Relaxed structures: C2H7N3O2

Hydrostatic pressure was applied to C2H7N3O2. The atoms and the lattice relaxed at each pressure.

C2H7N3O2 (P-1), relaxed in HSE06+D3 (VASP):
{"group": "P-1", "cell": {"a": 4.266, "b": 6.253, "c": 8.49, "alpha": 104.65, "beta": 93.7, "gamma": 95.29}, "sites": [["C", "2i", 0.3836, 0.6207, 0.3365], ["C", "2i", 0.4632, 0.1694, 0.6963], ["H", "2i", 0.165, 0.3176, 0.8674], ["H", "2i", 0.2452, 0.0591, 0.8756], ["H", "2i", 0.2659, 0.0974, 0.6049], ["H", "2i", 0.2838, 0.6643, 0.4547], ["H", "2i", 0.3724, 0.9549, 0.3079], ["H", "2i", 0.4413, 0.4926, 0.6518], ["H", "2i", 0.4812, 0.7274, 0.05], ["N", "2i", 0.0227, 0.3241, 0.2157], ["N", "2i", 0.1415, 0.5145, 0.2059], ["N", "2i", 0.3386, 0.2106, 0.8586], ["O", "2i", 0.1002, 0.2392, 0.3296], ["O", "2i", 0.1885, 0.786, 0.8973]]}

C2H7N3O2 (P-1), relaxed in rVV10 (our DFT code):
{"group": "P-1", "cell": {"a": 4.281, "b": 6.313, "c": 8.434, "alpha": 105.65, "beta": 92.83, "gamma": 95.0}, "sites": [["C", "2i", 0.3864, 0.6203, 0.3398], ["C", "2i", 0.4626, 0.1696, 0.6925], ["H", "2i", 0.1584, 0.3205, 0.8691], ["H", "2i", 0.242, 0.0614, 0.8763], ["H", "2i", 0.266, 0.0959, 0.6004], ["H", "2i", 0.2838, 0.6641, 0.4604], ["H", "2i", 0.37, 0.9538, 0.3122], ["H", "2i", 0.4372, 0.4932, 0.651], ["H", "2i", 0.4855, 0.7234, 0.0483], ["N", "2i", 0.0223, 0.322, 0.217], ["N", "2i", 0.1445, 0.5134, 0.2065], ["N", "2i", 0.3344, 0.213, 0.8592], ["O", "2i", 0.0982, 0.2371, 0.3331], ["O", "2i", 0.1918, 0.7887, 0.8991]]}

C2H7N3O2 (P-1), relaxed in r2SCAN+D4 (our DFT code):
{"group": "P-1", "cell": {"a": 4.263, "b": 6.272, "c": 8.44, "alpha": 106.0, "beta": 93.11, "gamma": 95.7}, "sites": [["C", "2i", 0.3926, 0.6195, 0.3376], ["C", "2i", 0.4534, 0.1692, 0.6926], ["H", "2i", 0.1541, 0.3198, 0.8679], ["H", "2i", 0.2367, 0.0624, 0.8757], ["H", "2i", 0.2555, 0.095, 0.6005], ["H", "2i", 0.2929, 0.6625, 0.4577], ["H", "2i", 0.3815, 0.9539, 0.3125], ["H", "2i", 0.433, 0.4942, 0.6543], ["H", "2i", 0.4902, 0.7208, 0.0507], ["N", "2i", 0.0245, 0.322, 0.2127], ["N", "2i", 0.1491, 0.5137, 0.2044], ["N", "2i", 0.3285, 0.2134, 0.8581], ["O", "2i", 0.1001, 0.2373, 0.326], ["O", "2i", 0.1899, 0.7875, 0.9018]]}

C2H7N3O2 (P-1), at 1 GPa, relaxed in HSE06+D3 (VASP):
{"group": "P-1", "cell": {"a": 4.191, "b": 6.228, "c": 8.362, "alpha": 105.37, "beta": 93.56, "gamma": 94.95}, "sites": [["C", "2i", 0.3905, 0.6242, 0.3403], ["C", "2i", 0.4554, 0.166, 0.6931], ["H", "2i", 0.1557, 0.3189, 0.8691], ["H", "2i", 0.2383, 0.059, 0.8768], ["H", "2i", 0.2537, 0.0932, 0.6009], ["H", "2i", 0.2847, 0.6698, 0.4595], ["H", "2i", 0.3772, 0.9596, 0.3124], ["H", "2i", 0.4305, 0.4883, 0.6461], ["H", "2i", 0.4835, 0.7269, 0.0491], ["N", "2i", 0.0269, 0.3249, 0.2166], ["N", "2i", 0.1487, 0.5146, 0.2061], ["N", "2i", 0.332, 0.2103, 0.8588], ["O", "2i", 0.1031, 0.2422, 0.3333], ["O", "2i", 0.1862, 0.7872, 0.8989]]}

C2H7N3O2 (P-1), at 1 GPa, relaxed in rVV10 (our DFT code):
{"group": "P-1", "cell": {"a": 4.228, "b": 6.261, "c": 8.325, "alpha": 106.46, "beta": 92.99, "gamma": 94.68}, "sites": [["C", "2i", 0.3979, 0.6261, 0.3436], ["C", "2i", 0.4496, 0.1633, 0.689], ["H", "2i", 0.146, 0.3192, 0.8701], ["H", "2i", 0.2353, 0.0589, 0.8779], ["H", "2i", 0.2482, 0.0891, 0.5965], ["H", "2i", 0.2921, 0.6723, 0.4654], ["H", "2i", 0.382, 0.9626, 0.3173], ["H", "2i", 0.4238, 0.4883, 0.6461], ["H", "2i", 0.4903, 0.7222, 0.0479], ["N", "2i", 0.0283, 0.3256, 0.2176], ["N", "2i", 0.1549, 0.5168, 0.2069], ["N", "2i", 0.3254, 0.2109, 0.8593], ["O", "2i", 0.1028, 0.2417, 0.3359], ["O", "2i", 0.1892, 0.7861, 0.9007]]}

C2H7N3O2 (P-1), at 1 GPa, relaxed in r2SCAN+D3(BJ) (our DFT code):
{"group": "P-1", "cell": {"a": 4.179, "b": 6.23, "c": 8.326, "alpha": 106.95, "beta": 93.17, "gamma": 95.23}, "sites": [["C", "2i", 0.4019, 0.6242, 0.3423], ["C", "2i", 0.4435, 0.1644, 0.6886], ["H", "2i", 0.1429, 0.3213, 0.8689], ["H", "2i", 0.2302, 0.062, 0.8765], ["H", "2i", 0.24, 0.0889, 0.596], ["H", "2i", 0.2964, 0.6699, 0.4634], ["H", "2i", 0.3878, 0.9606, 0.318], ["H", "2i", 0.419, 0.4891, 0.6475], ["H", "2i", 0.4925, 0.7192, 0.0502], ["N", "2i", 0.0288, 0.3231, 0.2146], ["N", "2i", 0.1577, 0.5139, 0.2052], ["N", "2i", 0.3212, 0.2131, 0.8578], ["O", "2i", 0.1032, 0.2415, 0.3311], ["O", "2i", 0.1896, 0.7886, 0.902]]}

C2H7N3O2 (P-1), at 1 GPa, relaxed in r2SCAN+D4 (our DFT code):
{"group": "P-1", "cell": {"a": 4.189, "b": 6.234, "c": 8.337, "alpha": 106.85, "beta": 93.22, "gamma": 95.27}, "sites": [["C", "2i", 0.4014, 0.6237, 0.3417], ["C", "2i", 0.4439, 0.1649, 0.6889], ["H", "2i", 0.1439, 0.3209, 0.8688], ["H", "2i", 0.2307, 0.0618, 0.8763], ["H", "2i", 0.2409, 0.0897, 0.5963], ["H", "2i", 0.2968, 0.6691, 0.4628], ["H", "2i", 0.388, 0.9602, 0.3177], ["H", "2i", 0.4201, 0.4898, 0.6483], ["H", "2i", 0.4924, 0.7195, 0.0504], ["N", "2i", 0.0287, 0.3231, 0.2142], ["N", "2i", 0.1572, 0.5141, 0.205], ["N", "2i", 0.3217, 0.2129, 0.8577], ["O", "2i", 0.1032, 0.2412, 0.3304], ["O", "2i", 0.1893, 0.7883, 0.9023]]}

C2H7N3O2 (P-1), at 2 GPa, relaxed in HSE06+D3 (VASP):
{"group": "P-1", "cell": {"a": 4.137, "b": 6.195, "c": 8.275, "alpha": 106.1, "beta": 93.43, "gamma": 94.65}, "sites": [["C", "2i", 0.3956, 0.6269, 0.3431], ["C", "2i", 0.4498, 0.163, 0.6904], ["H", "2i", 0.1487, 0.3201, 0.8703], ["H", "2i", 0.2342, 0.0587, 0.8775], ["H", "2i", 0.2449, 0.0892, 0.5978], ["H", "2i", 0.2854, 0.6741, 0.4632], ["H", "2i", 0.3803, 0.9639, 0.3161], ["H", "2i", 0.4226, 0.4855, 0.6423], ["H", "2i", 0.4849, 0.7258, 0.0486], ["N", "2i", 0.029, 0.3253, 0.2172], ["N", "2i", 0.154, 0.5146, 0.2062], ["N", "2i", 0.3275, 0.2102, 0.8589], ["O", "2i", 0.1039, 0.2442, 0.3357], ["O", "2i", 0.1866, 0.788, 0.8998]]}

C2H7N3O2 (P-1), at 2 GPa, relaxed in rVV10 (our DFT code):
{"group": "P-1", "cell": {"a": 4.144, "b": 6.25, "c": 8.286, "alpha": 107.09, "beta": 92.93, "gamma": 94.38}, "sites": [["C", "2i", 0.4022, 0.627, 0.3458], ["C", "2i", 0.4452, 0.1623, 0.6869], ["H", "2i", 0.14, 0.3222, 0.8712], ["H", "2i", 0.2306, 0.0604, 0.8779], ["H", "2i", 0.2391, 0.087, 0.5944], ["H", "2i", 0.2895, 0.6744, 0.4673], ["H", "2i", 0.382, 0.964, 0.3206], ["H", "2i", 0.414, 0.4856, 0.6415], ["H", "2i", 0.4892, 0.7214, 0.0482], ["N", "2i", 0.0303, 0.3234, 0.2177], ["N", "2i", 0.16, 0.5136, 0.2064], ["N", "2i", 0.3218, 0.212, 0.8589], ["O", "2i", 0.1037, 0.2424, 0.338], ["O", "2i", 0.1897, 0.7903, 0.9019]]}

C2H7N3O2 (P-1), at 2 GPa, relaxed in r2SCAN+D3(BJ) (our DFT code):
{"group": "P-1", "cell": {"a": 4.124, "b": 6.193, "c": 8.253, "alpha": 107.48, "beta": 93.18, "gamma": 94.93}, "sites": [["C", "2i", 0.4073, 0.6265, 0.3449], ["C", "2i", 0.4368, 0.1615, 0.686], ["H", "2i", 0.1352, 0.322, 0.8695], ["H", "2i", 0.2264, 0.0614, 0.8771], ["H", "2i", 0.2296, 0.0859, 0.5931], ["H", "2i", 0.2975, 0.6737, 0.4666], ["H", "2i", 0.3927, 0.9654, 0.322], ["H", "2i", 0.4111, 0.487, 0.6436], ["H", "2i", 0.4939, 0.718, 0.0503], ["N", "2i", 0.0309, 0.3236, 0.2148], ["N", "2i", 0.1631, 0.5142, 0.2052], ["N", "2i", 0.3163, 0.2127, 0.8575], ["O", "2i", 0.1042, 0.2429, 0.333], ["O", "2i", 0.19, 0.7889, 0.9033]]}

C2H7N3O2 (P-1), at 2 GPa, relaxed in r2SCAN+D4 (our DFT code):
{"group": "P-1", "cell": {"a": 4.131, "b": 6.198, "c": 8.264, "alpha": 107.39, "beta": 93.22, "gamma": 94.96}, "sites": [["C", "2i", 0.4069, 0.6262, 0.3444], ["C", "2i", 0.4373, 0.1618, 0.6862], ["H", "2i", 0.136, 0.3215, 0.8693], ["H", "2i", 0.2269, 0.0612, 0.8768], ["H", "2i", 0.2304, 0.0864, 0.5934], ["H", "2i", 0.2976, 0.6731, 0.466], ["H", "2i", 0.3925, 0.9649, 0.3217], ["H", "2i", 0.4119, 0.4873, 0.6441], ["H", "2i", 0.4938, 0.7185, 0.0506], ["N", "2i", 0.0309, 0.3236, 0.2145], ["N", "2i", 0.1627, 0.5143, 0.205], ["N", "2i", 0.3168, 0.2124, 0.8574], ["O", "2i", 0.1042, 0.2428, 0.3325], ["O", "2i", 0.1896, 0.7887, 0.9035]]}

C2H7N3O2 (P-1), at 4 GPa, relaxed in HSE06+D3 (VASP):
{"group": "P-1", "cell": {"a": 4.036, "b": 6.138, "c": 8.177, "alpha": 107.03, "beta": 93.3, "gamma": 94.1}, "sites": [["C", "2i", 0.4037, 0.6291, 0.3469], ["C", "2i", 0.4401, 0.1595, 0.6861], ["H", "2i", 0.1368, 0.3221, 0.8716], ["H", "2i", 0.2287, 0.0855, 0.5934], ["H", "2i", 0.2288, 0.0582, 0.8779], ["H", "2i", 0.2845, 0.678, 0.4673], ["H", "2i", 0.3857, 0.97, 0.3231], ["H", "2i", 0.4092, 0.4832, 0.6363], ["H", "2i", 0.4858, 0.7241, 0.0494], ["N", "2i", 0.0323, 0.3244, 0.2168], ["N", "2i", 0.1635, 0.5131, 0.2057], ["N", "2i", 0.3205, 0.2101, 0.858], ["O", "2i", 0.1041, 0.2452, 0.338], ["O", "2i", 0.1872, 0.7901, 0.9024]]}

C2H7N3O2 (P-1), at 4 GPa, relaxed in rVV10 (our DFT code):
{"group": "P-1", "cell": {"a": 4.038, "b": 6.201, "c": 8.212, "alpha": 107.92, "beta": 92.92, "gamma": 93.96}, "sites": [["C", "2i", 0.4104, 0.6291, 0.3491], ["C", "2i", 0.4353, 0.1592, 0.6832], ["H", "2i", 0.1278, 0.3244, 0.8722], ["H", "2i", 0.2222, 0.0833, 0.5909], ["H", "2i", 0.2247, 0.0606, 0.8784], ["H", "2i", 0.2887, 0.6782, 0.4704], ["H", "2i", 0.3875, 0.9693, 0.3264], ["H", "2i", 0.4004, 0.4828, 0.6355], ["H", "2i", 0.49, 0.7192, 0.0492], ["N", "2i", 0.0332, 0.3221, 0.217], ["N", "2i", 0.169, 0.5116, 0.2056], ["N", "2i", 0.3146, 0.2123, 0.8581], ["O", "2i", 0.1047, 0.2429, 0.3394], ["O", "2i", 0.1917, 0.7929, 0.9043]]}

C2H7N3O2 (P-1), at 4 GPa, relaxed in r2SCAN+D3(BJ) (our DFT code):
{"group": "P-1", "cell": {"a": 4.011, "b": 6.145, "c": 8.179, "alpha": 108.22, "beta": 93.14, "gamma": 94.38}, "sites": [["C", "2i", 0.4141, 0.6281, 0.3482], ["C", "2i", 0.4286, 0.1589, 0.6822], ["H", "2i", 0.1235, 0.3243, 0.8701], ["H", "2i", 0.2144, 0.083, 0.5894], ["H", "2i", 0.2211, 0.0614, 0.8773], ["H", "2i", 0.2938, 0.6767, 0.4694], ["H", "2i", 0.3958, 0.9702, 0.3279], ["H", "2i", 0.398, 0.4844, 0.6371], ["H", "2i", 0.4941, 0.7165, 0.0514], ["N", "2i", 0.0332, 0.3217, 0.2142], ["N", "2i", 0.1715, 0.5115, 0.2042], ["N", "2i", 0.3099, 0.2129, 0.8564], ["O", "2i", 0.1039, 0.2434, 0.335], ["O", "2i", 0.192, 0.7921, 0.9058]]}

C2H7N3O2 (P-1), at 4 GPa, relaxed in r2SCAN+D4 (our DFT code):
{"group": "P-1", "cell": {"a": 4.02, "b": 6.147, "c": 8.186, "alpha": 108.15, "beta": 93.18, "gamma": 94.38}, "sites": [["C", "2i", 0.4139, 0.628, 0.3479], ["C", "2i", 0.4287, 0.159, 0.6824], ["H", "2i", 0.124, 0.3238, 0.87], ["H", "2i", 0.215, 0.0834, 0.5896], ["H", "2i", 0.2215, 0.0611, 0.8771], ["H", "2i", 0.2945, 0.6766, 0.469], ["H", "2i", 0.3962, 0.9701, 0.3276], ["H", "2i", 0.3987, 0.4847, 0.6375], ["H", "2i", 0.4944, 0.7169, 0.0515], ["N", "2i", 0.0334, 0.3221, 0.2141], ["N", "2i", 0.1714, 0.5119, 0.2041], ["N", "2i", 0.3101, 0.2125, 0.8564], ["O", "2i", 0.1041, 0.2436, 0.3347], ["O", "2i", 0.1915, 0.7915, 0.9058]]}
